Relaxed structures: YTaO4

In YTaO4, every Y atom was replaced by Sc, V or Lu. Each began in the structure of YTaO4, and the atoms and the lattice relaxed within its symmetry.

ScTaO4 (P21), relaxed in PBE (VASP):
{"group": "P2_1", "cell": {"a": 5.058, "b": 5.096, "c": 5.277, "beta": 99.7}, "sites": [["O", "2a", 0.0502, 0.3139, 0.0859], ["O", "2a", 0.0888, 0.153, 0.6075], ["O", "2a", 0.4399, 0.7655, 0.2122], ["O", "2a", 0.4556, 0.7494, 0.7463], ["Sc", "2a", 0.2745, 0.4637, 0.4596], ["Ta", "2a", 0.2795, 0.0545, 0.9555]]}

LuTaO4 (P21), relaxed in PBE (VASP):
{"group": "P2_1", "cell": {"a": 5.147, "b": 5.175, "c": 5.363, "beta": 98.87}, "sites": [["Lu", "2a", 0.2756, 0.4734, 0.46], ["O", "2a", 0.0466, 0.3118, 0.0761], ["O", "2a", 0.1089, 0.1349, 0.6091], ["O", "2a", 0.4392, 0.7724, 0.2086], ["O", "2a", 0.4618, 0.7526, 0.7572], ["Ta", "2a", 0.2795, 0.0548, 0.9568]]}

ScTaO4 (P21), held on the lattice of YTaO4, relaxed in PBE (VASP):
{"group": "P2_1", "cell": {"a": 5.199, "b": 5.222, "c": 5.427, "beta": 97.85}, "sites": [["O", "2a", 0.0465, 0.3009, 0.0939], ["O", "2a", 0.0913, 0.1587, 0.624], ["O", "2a", 0.4456, 0.7677, 0.1943], ["O", "2a", 0.4681, 0.7508, 0.7357], ["Sc", "2a", 0.266, 0.4613, 0.4579], ["Ta", "2a", 0.2797, 0.0605, 0.9602]]}
